Relaxed structures: Au5Ag2

One point defect at a time was put into Au5Ag2: Ag vacancy; Au-on-Ag antisite; Au vacancy (next to 3 Ag and 9 Au). The perfect cell has 28 atoms. Its lattice was held, and the atoms relaxed.

Au5Ag2 (P-1), relaxed in r2SCAN:
{"group": "P-1", "cell": {"a": 5.03, "b": 6.931, "c": 7.544, "alpha": 91.96, "beta": 90.0, "gamma": 111.27}, "sites": [["Ag", "2i", 0.0949, 0.8576, 0.8936], ["Ag", "2i", 0.2376, 0.1429, 0.6062], ["Au", "2i", 0.0469, 0.4269, 0.8203], ["Au", "2i", 0.192, 0.7157, 0.5364], ["Au", "2i", 0.3339, 0.9997, 0.2503], ["Au", "2i", 0.3802, 0.4272, 0.3199], ["Au", "2i", 0.4759, 0.284, 0.9641]]}

Au5Ag2 (P-1), relaxed in PBEsol:
{"group": "P-1", "cell": {"a": 4.973, "b": 6.851, "c": 7.463, "alpha": 92.01, "beta": 90.0, "gamma": 111.28}, "sites": [["Ag", "2i", 0.0945, 0.8576, 0.8935], ["Ag", "2i", 0.237, 0.1425, 0.6066], ["Au", "2i", 0.0477, 0.4274, 0.8206], ["Au", "2i", 0.1924, 0.7156, 0.5362], ["Au", "2i", 0.3345, 0, 0.2502], ["Au", "2i", 0.3797, 0.4274, 0.3205], ["Au", "2i", 0.4766, 0.2844, 0.964]]}

A neutral Ag vacancy in Au5Ag2 (P-1), 28-atom cell, relaxed in r2SCAN:
27
Lattice="-6.4588 2.5148 -0.0059 0.2839 5.0297 -7.5385 0.2839 -5.0297 -7.5385" pbc="T T T"
Ag -5.001 1.679 -14.283
Au -2.22 0.848 -13.71
Ag -0.421 -0.796 -12.072
Au -4.191 0.859 -11.57
Au -1.414 1.698 -11.021
Au -2.37 -0.818 -9.958
Au -2.431 4.187 -9.966
Au -6.092 5.819 -9.453
Au -6.086 0.839 -9.437
Au -3.407 1.703 -8.924
Ag -0.566 0.826 -8.39
Au -4.323 -0.832 -7.813
Au -4.336 4.193 -7.836
Au -1.561 -1.672 -7.272
Au -1.566 3.333 -7.287
Ag -5.282 1.683 -6.729
Au -2.525 0.825 -6.178
Au 0.213 1.693 -5.662
Au -6.236 -0.836 -5.626
Au -3.563 -1.685 -5.086
Au -3.489 3.355 -5.135
Ag -0.765 -0.836 -4.565
Au -4.493 0.782 -4.026
Au -1.705 1.695 -3.501
Ag -5.413 3.342 -2.986
Au -3.653 1.675 -1.361
Ag -0.894 0.82 -0.807

A neutral Ag vacancy in Au5Ag2 (P-1), 28-atom cell, relaxed in PBEsol:
27
Lattice="-6.384 2.4865 -0.003 0.284 4.973 -7.4574 0.284 -4.973 -7.4574" pbc="T T T"
Ag -4.938 1.66 -14.126
Au -2.197 0.836 -13.565
Ag -0.416 -0.795 -11.948
Au -4.137 0.851 -11.442
Au -1.388 1.673 -10.903
Au -2.344 -0.811 -9.853
Au -2.393 4.139 -9.862
Au -6.013 0.835 -9.333
Au -6.018 5.757 -9.346
Au -3.354 1.68 -8.822
Ag -0.56 0.82 -8.295
Au -4.281 4.146 -7.751
Au -4.271 -0.821 -7.725
Au -1.539 -1.655 -7.193
Au -1.547 3.298 -7.205
Ag -5.219 1.664 -6.656
Au -2.496 0.818 -6.115
Au -6.161 -0.828 -5.564
Au -6.17 4.16 -5.603
Au -3.451 3.317 -5.072
Au -3.507 -1.665 -5.031
Ag -0.749 -0.827 -4.519
Au -4.434 0.779 -3.982
Au -1.686 1.674 -3.462
Ag -5.354 3.306 -2.945
Au -3.607 1.655 -1.342
Ag -0.883 0.813 -0.797

A neutral Au-on-Ag antisite in Au5Ag2 (P-1), 28-atom cell, relaxed in r2SCAN:
28
Lattice="-6.4588 2.5148 -0.0059 0.2839 5.0297 -7.5385 0.2839 -5.0297 -7.5385" pbc="T T T"
Ag -5 1.677 -14.284
Au -2.246 0.831 -13.729
Ag -0.469 -0.838 -12.109
Au -4.184 0.832 -11.584
Au -1.421 1.675 -11.043
Au -5.141 3.351 -10.516
Au -2.394 -0.841 -9.948
Au -2.374 4.19 -9.949
Au 0.353 -1.681 -9.421
Au -6.102 5.868 -9.433
Au -3.359 1.677 -8.892
Ag -0.606 0.834 -8.343
Au -4.332 -0.833 -7.809
Au -4.327 4.193 -7.812
Au -1.562 -1.683 -7.263
Au -1.557 3.352 -7.266
Ag -5.286 1.678 -6.737
Au -2.522 0.843 -6.193
Au 0.207 -3.349 -5.658
Au 0.211 1.683 -5.65
Au -3.498 -1.678 -5.134
Au -3.512 3.354 -5.126
Ag -0.753 -0.829 -4.572
Au -4.467 0.838 -4.052
Au -1.709 1.684 -3.496
Ag -5.43 3.351 -2.972
Au -3.651 1.679 -1.357
Ag -0.887 0.837 -0.807

A neutral Au-on-Ag antisite in Au5Ag2 (P-1), 28-atom cell, relaxed in PBEsol:
28
Lattice="-6.384 2.4865 -0.003 0.284 4.973 -7.4574 0.284 -4.973 -7.4574" pbc="T T T"
Ag -4.936 1.661 -14.126
Au -2.215 0.82 -13.582
Ag -0.456 -0.827 -11.983
Au -4.13 0.82 -11.458
Au -1.4 1.659 -10.924
Au -5.079 3.311 -10.396
Au -2.361 -0.828 -9.845
Au -2.346 4.146 -9.846
Au 0.353 -1.664 -9.32
Au 0.355 3.313 -9.324
Au -3.315 1.661 -8.792
Ag -0.595 0.823 -8.252
Au -4.276 -0.822 -7.725
Au -4.271 4.149 -7.725
Au -1.543 -1.665 -7.186
Au -1.538 3.312 -7.188
Ag -5.222 1.661 -6.662
Au -2.493 0.829 -6.126
Au 0.209 -3.309 -5.597
Au 0.213 1.665 -5.591
Au -3.456 -1.662 -5.072
Au -3.466 3.312 -5.066
Ag -0.739 -0.82 -4.524
Au -4.413 0.826 -4.004
Au -1.687 1.666 -3.459
Ag -5.366 3.311 -2.936
Au -3.605 1.662 -1.338
Ag -0.876 0.826 -0.798

A neutral Au vacancy (next to 3 Ag and 9 Au) in Au5Ag2 (P-1), 28-atom cell, relaxed in r2SCAN:
27
Lattice="-6.4588 2.5148 -0.0059 0.2839 5.0297 -7.5385 0.2839 -5.0297 -7.5385" pbc="T T T"
Ag -4.963 1.717 -14.229
Au -2.247 0.873 -13.706
Ag -0.459 -0.821 -12.113
Au -4.16 0.831 -11.599
Au -1.453 1.697 -11.053
Ag -5.079 3.34 -10.583
Au -2.39 -0.843 -9.953
Au -2.387 4.205 -9.958
Au -6.093 0.843 -9.451
Au -6.101 5.84 -9.454
Au -3.367 1.689 -8.907
Ag -0.606 0.817 -8.342
Au -4.313 -0.833 -7.762
Au -4.334 4.202 -7.818
Au -1.536 3.35 -7.278
Au -1.618 -1.678 -7.232
Ag -5.3 1.672 -6.738
Au -2.545 0.803 -6.185
Au 0.208 1.684 -5.651
Au -6.241 -0.815 -5.636
Au -3.495 3.343 -5.146
Ag -0.809 -0.843 -4.586
Au -4.447 0.791 -4.072
Au -1.718 1.675 -3.497
Ag -5.435 3.328 -2.973
Au -3.666 1.686 -1.335
Ag -0.872 0.854 -0.784

A neutral Au vacancy (next to 3 Ag and 9 Au) in Au5Ag2 (P-1), 28-atom cell, relaxed in PBEsol:
27
Lattice="-6.384 2.4865 -0.003 0.284 4.973 -7.4574 0.284 -4.973 -7.4574" pbc="T T T"
Ag -4.903 1.691 -14.08
Au -2.218 0.863 -13.56
Ag -0.448 -0.813 -11.983
Au -4.109 0.829 -11.471
Au -1.43 1.676 -10.934
Ag -5.027 3.306 -10.454
Au -2.359 4.154 -9.859
Au -2.359 -0.831 -9.847
Au -6.018 0.832 -9.342
Au 0.356 3.293 -9.344
Au -3.321 1.668 -8.801
Ag -0.595 0.813 -8.252
Au -4.258 -0.827 -7.68
Au -4.276 4.157 -7.731
Au -1.586 -1.661 -7.16
Au -1.522 3.313 -7.197
Ag -5.235 1.654 -6.662
Au -2.513 0.794 -6.118
Au -6.164 -0.81 -5.573
Au 0.208 1.665 -5.59
Au -3.453 3.307 -5.081
Ag -0.789 -0.834 -4.538
Au -4.396 0.784 -4.024
Au -1.694 1.655 -3.46
Ag -5.371 3.295 -2.937
Au -3.617 1.665 -1.324
Ag -0.864 0.84 -0.778
